Crystal record: HfNbO4 (I-4m2)

This crystal was derived from HfTiO4 (I-4m2; itself made from TiO2 by substitution) by replacing Ti by Nb.

Method
The geometry is from PBE (VASP, 520 eV cutoff) under symmetry constraints. Values from the machine-learned potential MACE-MPA-0 follow a separate relaxation.

Computing times, on virtual CPUs of a shared server
Method | k-points | One run
PBE (VASP) | 11×11×11 | 2.8 min on 1 CPU
r2SCAN (VASP) | 11×11×11 | 2.5 min on 4 CPUs
MACE-MPA-0 | n/a | under 1 s on 1 CPU
One run is the wall time to compute the 6-atom cell from scratch, at fixed geometry with those k-points, plus any analysis of its bands, orbitals and charges, which differs between methods.

The density of states is a broadened average over interpolated bands, and can be 20% or more from the value at the Fermi level itself.

Structure
The crystal is tetragonal (I-4m2). Its primitive cell in fractional coordinates:
a, b, c = 3.995, 3.995, 5.903 Å; α, β, γ = 109.78°, 70.22°, 90°
O 0.544 0.956 0.912
O 0.7983 0.2017 0.4034
O 0.956 0.544 0.088
O 0.2017 0.7983 0.5966
Nb 0 0 0
Hf 0.75 0.75 0.5

Properties
Method | Formation energy (eV/atom) | Volume per atom (Å³) | Bulk modulus (GPa) | Density of states at E_F (states/eV per atom)
PBE | −2.985 | 13.79 | n/a | 0.75
MACE-MPA-0 | n/a | 13.77 | 139 | n/a

It has no band gap in PBE, and the states at the Fermi level are mainly Nb d.

Stability
At 0 K, MACE-MPA-0 finds no imaginary vibration in a supercell of 48 atoms.